Relaxed structures: Ba3BPO3

Biaxial strain was applied to Ba3BPO3 in the (0001) plane. Positive strain is tensile. The atoms and the rest of the lattice relaxed, so that the only stress is the imposed one.

Ba3BPO3 (P63/mmc), relaxed in PBEsol (VASP):
{"group": "P6_3/mmc", "cell": {"a": 5.469, "c": 13.35}, "sites": [["B", "2d", "1/3", "2/3", 0.75], ["Ba", "2b", 0, 0, 0.25], ["Ba", "4f", "1/3", "2/3", 0.0979], ["O", "6h", 0.0393, 0.5196, 0.75], ["P", "2a", 0, 0, 0]]}

Ba3BPO3 (P63/mmc), relaxed in PBE (CP2K):
{"group": "P6_3/mmc", "cell": {"a": 5.592, "c": 13.829}, "sites": [["B", "2d", "1/3", "2/3", 0.75], ["Ba", "2b", 0, 0, 0.25], ["Ba", "4f", "1/3", "2/3", 0.0979], ["O", "6h", 0.0436, 0.5218, 0.75], ["P", "2a", 0, 0, 0]]}

Ba3BPO3 (P63/mmc), -1% biaxial strain in the (0001) plane, relaxed in PBEsol (VASP):
{"group": "P6_3/mmc", "cell": {"a": 5.414, "c": 13.47}, "sites": [["B", "2d", "1/3", "2/3", 0.75], ["Ba", "2b", 0, 0, 0.25], ["Ba", "4f", "1/3", "2/3", 0.0977], ["O", "6h", 0.0369, 0.5185, 0.75], ["P", "2a", 0, 0, 0]]}

Ba3BPO3 (P63/mmc), -1% biaxial strain in the (0001) plane, relaxed in r2SCAN (our DFT code):
{"group": "P6_3/mmc", "cell": {"a": 5.46, "c": 13.743}, "sites": [["B", "2d", "1/3", "2/3", 0.75], ["Ba", "2b", 0, 0, 0.25], ["Ba", "4f", "1/3", "2/3", 0.0988], ["O", "6h", 0.0406, 0.5203, 0.75], ["P", "2a", 0, 0, 0]]}

Ba3BPO3 (P63/mmc), -1% biaxial strain in the (0001) plane, relaxed in PBE (CP2K):
{"group": "P6_3/mmc", "cell": {"a": 5.536, "c": 13.958}, "sites": [["B", "2d", "1/3", "2/3", 0.75], ["Ba", "2b", 0, 0, 0.25], ["Ba", "4f", "1/3", "2/3", 0.0979], ["O", "6h", 0.0412, 0.5206, 0.75], ["P", "2a", 0, 0, 0]]}

Ba3BPO3 (P63/mmc), +1% biaxial strain in the (0001) plane, relaxed in PBEsol (VASP):
{"group": "P6_3/mmc", "cell": {"a": 5.524, "c": 13.239}, "sites": [["B", "2d", "1/3", "2/3", 0.75], ["Ba", "2b", 0, 0, 0.25], ["Ba", "4f", "1/3", "2/3", 0.098], ["O", "6h", 0.0416, 0.5208, 0.75], ["P", "2a", 0, 0, 0]]}

Ba3BPO3 (P63/mmc), +1% biaxial strain in the (0001) plane, relaxed in r2SCAN (our DFT code):
{"group": "P6_3/mmc", "cell": {"a": 5.57, "c": 13.501}, "sites": [["B", "2d", "1/3", "2/3", 0.75], ["Ba", "2b", 0, 0, 0.25], ["Ba", "4f", "1/3", "2/3", 0.0991], ["O", "6h", 0.0452, 0.5226, 0.75], ["P", "2a", 0, 0, 0]]}

Ba3BPO3 (P63/mmc), +1% biaxial strain in the (0001) plane, relaxed in PBE (CP2K):
{"group": "P6_3/mmc", "cell": {"a": 5.648, "c": 13.709}, "sites": [["B", "2d", "1/3", "2/3", 0.75], ["Ba", "2b", 0, 0, 0.25], ["Ba", "4f", "1/3", "2/3", 0.098], ["O", "6h", 0.0459, 0.5229, 0.75], ["P", "2a", 0, 0, 0]]}

Ba3BPO3 (P63/mmc), +2% biaxial strain in the (0001) plane, relaxed in PBEsol (VASP):
{"group": "P6_3/mmc", "cell": {"a": 5.578, "c": 13.139}, "sites": [["B", "2d", "1/3", "2/3", 0.75], ["Ba", "2b", 0, 0, 0.25], ["Ba", "4f", "1/3", "2/3", 0.0983], ["O", "6h", 0.0439, 0.522, 0.75], ["P", "2a", 0, 0, 0]]}

Ba3BPO3 (P63/mmc), +2% biaxial strain in the (0001) plane, relaxed in r2SCAN (our DFT code):
{"group": "P6_3/mmc", "cell": {"a": 5.625, "c": 13.393}, "sites": [["B", "2d", "1/3", "2/3", 0.75], ["Ba", "2b", 0, 0, 0.25], ["Ba", "4f", "1/3", "2/3", 0.0993], ["O", "6h", 0.0475, 0.5238, 0.75], ["P", "2a", 0, 0, 0]]}

Ba3BPO3 (P63/mmc), +2% biaxial strain in the (0001) plane, relaxed in PBE (CP2K):
{"group": "P6_3/mmc", "cell": {"a": 5.703, "c": 13.598}, "sites": [["B", "2d", "1/3", "2/3", 0.75], ["Ba", "2b", 0, 0, 0.25], ["Ba", "4f", "1/3", "2/3", 0.0981], ["O", "6h", 0.0481, 0.5241, 0.75], ["P", "2a", 0, 0, 0]]}

Ba3BPO3 (P63/mmc), +2% biaxial strain in the (0001) plane, other dimensions held, relaxed in PBEsol (VASP):
{"group": "P6_3/mmc", "cell": {"a": 5.578, "c": 13.35}, "sites": [["B", "2d", "1/3", "2/3", 0.75], ["Ba", "2b", 0, 0, 0.25], ["Ba", "4f", "1/3", "2/3", 0.0996], ["O", "6h", 0.0438, 0.5219, 0.75], ["P", "2a", 0, 0, 0]]}

Ba3BPO3 (P63/mmc), +2% biaxial strain in the (0001) plane, other dimensions held, relaxed in r2SCAN (our DFT code):
{"group": "P6_3/mmc", "cell": {"a": 5.625, "c": 13.616}, "sites": [["B", "2d", "1/3", "2/3", 0.75], ["Ba", "2b", 0, 0, 0.25], ["Ba", "4f", "1/3", "2/3", 0.1006], ["O", "6h", 0.0474, 0.5237, 0.75], ["P", "2a", 0, 0, 0]]}

Ba3BPO3 (P63/mmc), +2% biaxial strain in the (0001) plane, other dimensions held, relaxed in PBE (CP2K):
{"group": "P6_3/mmc", "cell": {"a": 5.703, "c": 13.828}, "sites": [["B", "2d", "1/3", "2/3", 0.75], ["Ba", "2b", 0, 0, 0.25], ["Ba", "4f", "1/3", "2/3", 0.0994], ["O", "6h", 0.048, 0.524, 0.75], ["P", "2a", 0, 0, 0]]}
